Crystal record: Cd3Hg2S4Se (I-4m2)

The starting structure is a calculated one, made by putting other elements into a structure from the Materials Project or the Crystallography Open Database and relaxing it with the learned potential PET-OMat.

Method
HSE06: hybrid DFT (our DFT code), gave the structure
r2SCAN: meta-GGA DFT (our DFT code), relaxed for itself
PET-MAD-S 1.6+D3(BJ): machine-learned potential, relaxed for itself

Computing times, on virtual CPUs of a shared AMD EPYC server
Method | k-points | One run
HSE06 (our DFT code) | 6×6×6 | 2 min on 8 CPUs
HSE06 (VASP) | 4×4×4 | not given
r2SCAN (our DFT code) | 6×6×6 | 94 s on 1 CPU
r2SCAN+D3(BJ) (our DFT code) | 6×6×6 | 87 s on 1 CPU
TASK (VASP) | 6×6×6 | not given
HISS (our DFT code) | 4×4×4 | 1.7 min on 4 CPUs
PET-MAD-S 1.6+D3(BJ) | n/a | under 1 s on 1 CPU
One run is the wall time to compute the 10-atom cell from scratch, at fixed geometry with those k-points, plus any analysis of its bands, orbitals and charges, which differs between methods. Semilocal runs correct the energies, forces and stresses of HSE06 (VASP) and HISS (our DFT code) for a coarse k-mesh, and a single run's time leaves them out.

Spin-orbit coupling is left out of the properties listed below, though the crystal holds Hg. The formation energy's elemental references include the S8 molecule.

Structure
The crystal is tetragonal (I-4m2). Its primitive cell in POSCAR format:
Cd3Hg2S4Se
1.0
0 -4.2113 0
-4.2113 0 0
2.1057 -2.1057 -14.8556
S Se Cd Hg
4 1 3 2
Direct
0.0487 0.4513 0.9026
0.4513 0.0487 0.0974
0.646 0.854 0.7081
0.854 0.646 0.2919
0.25 0.25 0.5
0 0 0
0.4027 0.5973 0.1947
0.5973 0.4027 0.8053
0.1956 0.8044 0.6088
0.8044 0.1956 0.3912

Properties
Property | HSE06 | r2SCAN | PET-MAD-S 1.6+D3(BJ)
Band gap (eV) | 1.01 | 0.50 | n/a
Formation energy (eV/atom) | −0.579 | −0.586 | −0.610
Volume per atom (Å³) | 26.35 | 26.31 | 25.95
Bulk modulus (GPa) | n/a | n/a | 58

In HSE06 the gap is direct; the valence edge is mainly Se p and S p; the conduction edge is mainly Hg s, S s and Cd s. Local-orbital LDA in the program CP2K disagrees on the band gap, giving 0.00 eV. PBEsol in our DFT code disagrees on the band gap, giving 0.09 eV.

Stability
At 0 K, PBEsol in our DFT code finds no imaginary vibration at the zone centre.